Relaxed structures: Ba3ZrTi2O9

In Ba3ZrTi2O9, every Ti atom was replaced by Sn, Hf or Pb. Each began in the structure of Ba3ZrTi2O9, and the atoms and the lattice relaxed within its symmetry.

Ba3ZrHf2O9 (P4/mmm), held on the lattice of Ba3ZrTi2O9, relaxed in PBEsol:
{"group": "P4/mmm", "cell": {"a": 4.057, "c": 12.073}, "sites": [["Ba", "1d", 0.5, 0.5, 0.5], ["Ba", "2h", 0.5, 0.5, 0.167], ["Hf", "2g", 0, 0, 0.3337], ["O", "1b", 0, 0, 0.5], ["O", "2f", 0, 0.5, 0], ["O", "2g", 0, 0, 0.1674], ["O", "4i", 0, 0.5, 0.3336], ["Zr", "1a", 0, 0, 0]]}
